Relaxed structures: ZrO2

The amount of Nb in strained ZrO2 was varied, by putting it in place of one Zr atom in cells of 24 and 12 atoms. In each cell the atoms and the lattice normal to the strained plane relaxed.

ZrO2 (P42/nmc), under -0.5% of biaxial strain in the (001) plane, relaxed in PBEsol (VASP):
{"group": "P4_2/nmc", "origin": 2, "cell": {"a": 3.569, "c": 5.187}, "sites": [["O", "4d", 0.25, 0.25, 0.0469], ["Zr", "2b", 0.25, 0.75, 0.75]]}

Nb substituting for Zr in ZrO2 (P42/nmc), under -0.5% of biaxial strain in the (001) plane, 12.5% Nb, spin-polarized, relaxed in PBEsol (VASP):
{"group": "I-4m2", "cell": {"a": 7.138, "c": 10.312}, "sites": [["Nb", "2a", 0, 0, 0], ["O", "8i", 0, 0.2397, 0.8997], ["O", "8i", 0, 0.2432, 0.3963], ["O", "8i", 0, 0.2614, 0.1465], ["O", "8i", 0, 0.2635, 0.6479], ["Zr", "2b", 0, 0, 0.5], ["Zr", "4f", 0, 0.5, 0.0002], ["Zr", "8h", 0.2491, 0.2509, 0.25]]}

Nb substituting for Zr in ZrO2 (P42/nmc), under -0.5% of biaxial strain in the (001) plane, 25% Nb, spin-polarized, relaxed in PBEsol (VASP):
{"group": "I-42m", "cell": {"a": 5.047, "c": 10.3}, "sites": [["Nb", "2a", 0, 0, 0], ["O", "8i", 0.2342, 0.2342, 0.648], ["O", "8i", 0.2387, 0.2387, 0.8999], ["Zr", "2b", 0, 0, 0.5], ["Zr", "4d", 0, 0.5, 0.25]]}
